Ga4Al2BP7 (R3m)

The starting structure is that of GaP (F-43m), with 1/7 of the Ga replaced by B and 2/7 of the Ga replaced by Al in one ordered arrangement.

We optimised the atoms and lattice with plane-wave r2SCAN in our DFT code, keeping the symmetry. We then ran the hybrid HSE06 (our DFT code) on the result.

Computing times, on virtual CPUs of a shared AMD EPYC server
Method | k-points | One run
r2SCAN (our DFT code) | 7×7×7 | 2.1 min on 1 CPU
MS-B86bl (VASP) | 7×7×7 | not given
r2SCAN0 (our DFT code) | 4×4×4 | 1.9 min on 4 CPUs
HSE06 (our DFT code) | 7×7×7 | 1.7 min on 12 CPUs
One run is the wall time to compute the 14-atom cell from scratch, at fixed geometry with those k-points, plus any analysis of its bands, orbitals and charges, which differs between methods.

The formation energy's elemental references include orthorhombic P. For the thermal conductivity, force constants were fitted to randomly displaced supercells, with k-meshes of their own, for the phonons' Boltzmann equation with three-phonon, four-phonon and isotope scattering. The crystal is perfect, ordered and at its 0 K volume, and conduction and scattering by electrons are left out. With r2SCAN or PBEsol, half of about 90 measured crystals came within a fifth and nine in ten within a factor of 2, not counting the softest and most anharmonic, for which no value is given. A random alloy can conduct several times less than an ordered one, and tens of times less if its masses differ widely. A learned potential lacks long-range dipole forces, and is typically 10 to 25% from DFT.

The crystal is trigonal (R3m). Its primitive cell in fractional coordinates:
a, b, c = 3.779, 3.779, 21.784 Å; α, β, γ = 94.98°, 94.98°, 60°
B 0.9987 0.9987 0.9961
Al 0.5736 0.5736 0.7207
Al 0.1422 0.1422 0.4265
P 0.9686 0.9686 0.9057
P 0.253 0.253 0.7591
P 0.5372 0.5372 0.6117
P 0.8216 0.8216 0.4648
P 0.1058 0.1058 0.3174
P 0.3902 0.3902 0.1707
P 0.6747 0.6747 0.0242
Ga 0.2892 0.2892 0.8676
Ga 0.8578 0.8578 0.5734
Ga 0.4264 0.4264 0.2791
Ga 0.711 0.711 0.1329

Property | r2SCAN | HSE06
Band gap (eV) | 0.96 | 1.47
Formation energy (eV/atom) | −0.463 | n/a
Volume per atom (Å³) | 19.15 | n/a
Mean lattice thermal conductivity at 300 K (W/(m K)) | 15.6 | n/a

In r2SCAN the valence edge is mainly P p; the conduction edge is mainly B s and P s. r2SCAN0 typically makes a semiconductor's gap 0.7 eV too wide. The hybrid r2SCAN0 in our DFT code disagrees on the band gap, giving 2.30 eV. The tight-binding model GFN1-xTB disagrees on the volume per atom, giving 20.69 Å³. mBJ in the program VASP has no result, as it failed a test of convergence.

At 0 K, r2SCAN finds no imaginary vibration at the zone centre.